Relaxed structures: B5P3AsSb

Shear strain was applied to B5P3AsSb between [1-100] and [0001]. The strain is the decrease of the right angle between them, in hundredths of a radian. Indices refer to the conventional cell of the ordered crystal (R3m). Only the atoms relaxed in the strained cells.

B5P3AsSb (R3m), relaxed in PBE0:
{"group": "R3m", "cell": {"a": 3.337, "c": 40.986}, "sites": [["As", "3a", 0, 0, 0.6462], ["B", "3a", 0, 0, 0.1991], ["B", "3a", 0, 0, 0.407], ["B", "3a", 0, 0, 0.5955], ["B", "3a", 0, 0, 0.8026], ["B", "3a", 0, 0, 0.9965], ["P", "3a", 0, 0, 0.2471], ["P", "3a", 0, 0, 0.4538], ["P", "3a", 0, 0, 0.8504], ["Sb", "3a", 0, 0, 0.0517]]}

B5P3AsSb (R3m), +1.8% shear strain between [1-100] and [0001], relaxed in r2SCAN:
{"group": "Cm", "cell": {"a": 5.801, "b": 3.349, "c": 13.809, "beta": 97.02}, "sites": [["As", "2a", 0.3547, 0, 0.0613], ["B", "2a", 0.0053, 0, 0.0107], ["B", "2a", 0.0921, 0.5, 0.7786], ["B", "2a", 0.1966, 0, 0.5921], ["B", "2a", 0.3011, 0.5, 0.4025], ["B", "2a", 0.4058, 0, 0.2135], ["P", "2a", 0.0451, 0.5, 0.6386], ["P", "2a", 0.1494, 0, 0.4488], ["P", "2a", 0.2539, 0.5, 0.2589], ["Sb", "2a", 0.4459, 0.5, 0.8449]]}

B5P3AsSb (R3m), +1.8% shear strain between [1-100] and [0001], relaxed in PBEsol:
{"group": "Cm", "cell": {"a": 5.776, "b": 3.334, "c": 13.757, "beta": 97.01}, "sites": [["As", "2a", 0.3549, 0, 0.0616], ["B", "2a", 0.0056, 0, 0.0108], ["B", "2a", 0.0918, 0.5, 0.7782], ["B", "2a", 0.1965, 0, 0.592], ["B", "2a", 0.3012, 0.5, 0.4026], ["B", "2a", 0.4061, 0, 0.2138], ["P", "2a", 0.0447, 0.5, 0.6381], ["P", "2a", 0.1493, 0, 0.4486], ["P", "2a", 0.2539, 0.5, 0.259], ["Sb", "2a", 0.4458, 0.5, 0.8453]]}

B5P3AsSb (R3m), +1.8% shear strain between [1-100] and [0001], relaxed in PBE0:
{"group": "Cm", "cell": {"a": 5.781, "b": 3.337, "c": 13.763, "beta": 97.02}, "sites": [["As", "2a", 0.3546, 0, 0.0613], ["B", "2a", 0.0053, 0, 0.0105], ["B", "2a", 0.0922, 0.5, 0.7789], ["B", "2a", 0.1967, 0, 0.5923], ["B", "2a", 0.3012, 0.5, 0.4026], ["B", "2a", 0.4058, 0, 0.2134], ["P", "2a", 0.0451, 0.5, 0.6385], ["P", "2a", 0.1494, 0, 0.4487], ["P", "2a", 0.2538, 0.5, 0.2588], ["Sb", "2a", 0.446, 0.5, 0.845]]}

B5P3AsSb (R3m), +1.8% shear strain between [1-100] and [0001], relaxed in HSE06:
{"group": "Cm", "cell": {"a": 5.782, "b": 3.338, "c": 13.766, "beta": 97.02}, "sites": [["As", "2a", 0.3546, 0, 0.0613], ["B", "2a", 0.0053, 0, 0.0105], ["B", "2a", 0.0922, 0.5, 0.7788], ["B", "2a", 0.1967, 0, 0.5922], ["B", "2a", 0.3012, 0.5, 0.4026], ["B", "2a", 0.4058, 0, 0.2135], ["P", "2a", 0.045, 0.5, 0.6385], ["P", "2a", 0.1494, 0, 0.4487], ["P", "2a", 0.2538, 0.5, 0.2589], ["Sb", "2a", 0.446, 0.5, 0.845]]}

B5P3AsSb (R3m), +3.6% shear strain between [1-100] and [0001], relaxed in r2SCAN:
{"group": "Cm", "cell": {"a": 5.801, "b": 3.349, "c": 13.777, "beta": 96.0}, "sites": [["As", "2a", 0.3557, 0, 0.0613], ["B", "2a", 0.0072, 0, 0.0107], ["B", "2a", 0.0912, 0.5, 0.7786], ["B", "2a", 0.1958, 0, 0.5921], ["B", "2a", 0.3013, 0.5, 0.4025], ["B", "2a", 0.4072, 0, 0.2135], ["P", "2a", 0.044, 0.5, 0.6386], ["P", "2a", 0.1493, 0, 0.4488], ["P", "2a", 0.2548, 0.5, 0.2589], ["Sb", "2a", 0.4435, 0.5, 0.8449]]}

B5P3AsSb (R3m), +3.6% shear strain between [1-100] and [0001], relaxed in PBEsol:
{"group": "Cm", "cell": {"a": 5.776, "b": 3.334, "c": 13.724, "beta": 96.0}, "sites": [["As", "2a", 0.3563, 0, 0.0617], ["B", "2a", 0.008, 0, 0.0108], ["B", "2a", 0.0906, 0.5, 0.7781], ["B", "2a", 0.1954, 0, 0.5919], ["B", "2a", 0.3015, 0.5, 0.4026], ["B", "2a", 0.4078, 0, 0.2139], ["P", "2a", 0.0432, 0.5, 0.638], ["P", "2a", 0.149, 0, 0.4485], ["P", "2a", 0.2551, 0.5, 0.259], ["Sb", "2a", 0.4431, 0.5, 0.8455]]}

B5P3AsSb (R3m), +3.6% shear strain between [1-100] and [0001], relaxed in PBE0:
{"group": "Cm", "cell": {"a": 5.781, "b": 3.337, "c": 13.731, "beta": 96.0}, "sites": [["As", "2a", 0.3556, 0, 0.0613], ["B", "2a", 0.0072, 0, 0.0105], ["B", "2a", 0.0914, 0.5, 0.7789], ["B", "2a", 0.196, 0, 0.5923], ["B", "2a", 0.3015, 0.5, 0.4026], ["B", "2a", 0.4072, 0, 0.2134], ["P", "2a", 0.0439, 0.5, 0.6385], ["P", "2a", 0.1492, 0, 0.4487], ["P", "2a", 0.2547, 0.5, 0.2589], ["Sb", "2a", 0.4435, 0.5, 0.845]]}

B5P3AsSb (R3m), +3.6% shear strain between [1-100] and [0001], relaxed in HSE06:
{"group": "Cm", "cell": {"a": 5.783, "b": 3.338, "c": 13.733, "beta": 96.0}, "sites": [["As", "2a", 0.3556, 0, 0.0613], ["B", "2a", 0.0072, 0, 0.0105], ["B", "2a", 0.0914, 0.5, 0.7788], ["B", "2a", 0.1959, 0, 0.5922], ["B", "2a", 0.3015, 0.5, 0.4026], ["B", "2a", 0.4072, 0, 0.2135], ["P", "2a", 0.0439, 0.5, 0.6385], ["P", "2a", 0.1492, 0, 0.4487], ["P", "2a", 0.2547, 0.5, 0.2589], ["Sb", "2a", 0.4435, 0.5, 0.845]]}

B5P3AsSb (R3m), +5.4% shear strain between [1-100] and [0001], relaxed in r2SCAN:
{"group": "Cm", "cell": {"a": 5.803, "b": 3.349, "c": 13.745, "beta": 94.98}, "sites": [["As", "2a", 0.3568, 0, 0.0614], ["B", "2a", 0.0091, 0, 0.0106], ["B", "2a", 0.0901, 0.5, 0.7785], ["B", "2a", 0.1948, 0, 0.5921], ["B", "2a", 0.3016, 0.5, 0.4025], ["B", "2a", 0.4087, 0, 0.2135], ["P", "2a", 0.0428, 0.5, 0.6386], ["P", "2a", 0.1491, 0, 0.4488], ["P", "2a", 0.2559, 0.5, 0.259], ["Sb", "2a", 0.441, 0.5, 0.845]]}

B5P3AsSb (R3m), +5.4% shear strain between [1-100] and [0001], relaxed in PBEsol:
{"group": "Cm", "cell": {"a": 5.778, "b": 3.334, "c": 13.692, "beta": 94.98}, "sites": [["As", "2a", 0.3579, 0, 0.0618], ["B", "2a", 0.0106, 0, 0.0109], ["B", "2a", 0.0891, 0.5, 0.7779], ["B", "2a", 0.1941, 0, 0.5918], ["B", "2a", 0.3019, 0.5, 0.4026], ["B", "2a", 0.4098, 0, 0.2139], ["P", "2a", 0.0414, 0.5, 0.6379], ["P", "2a", 0.1487, 0, 0.4485], ["P", "2a", 0.2564, 0.5, 0.259], ["Sb", "2a", 0.4401, 0.5, 0.8457]]}

B5P3AsSb (R3m), +5.4% shear strain between [1-100] and [0001], relaxed in PBE0:
{"group": "Cm", "cell": {"a": 5.783, "b": 3.337, "c": 13.699, "beta": 94.98}, "sites": [["As", "2a", 0.3566, 0, 0.0612], ["B", "2a", 0.0089, 0, 0.0103], ["B", "2a", 0.0906, 0.5, 0.7789], ["B", "2a", 0.1952, 0, 0.5923], ["B", "2a", 0.3018, 0.5, 0.4026], ["B", "2a", 0.4086, 0, 0.2134], ["P", "2a", 0.0427, 0.5, 0.6386], ["P", "2a", 0.149, 0, 0.4488], ["P", "2a", 0.2556, 0.5, 0.2589], ["Sb", "2a", 0.441, 0.5, 0.845]]}

B5P3AsSb (R3m), +5.4% shear strain between [1-100] and [0001], relaxed in HSE06:
{"group": "Cm", "cell": {"a": 5.784, "b": 3.338, "c": 13.701, "beta": 94.98}, "sites": [["As", "2a", 0.3566, 0, 0.0612], ["B", "2a", 0.009, 0, 0.0104], ["B", "2a", 0.0906, 0.5, 0.7789], ["B", "2a", 0.1951, 0, 0.5923], ["B", "2a", 0.3018, 0.5, 0.4026], ["B", "2a", 0.4086, 0, 0.2134], ["P", "2a", 0.0427, 0.5, 0.6386], ["P", "2a", 0.149, 0, 0.4488], ["P", "2a", 0.2556, 0.5, 0.2589], ["Sb", "2a", 0.441, 0.5, 0.845]]}
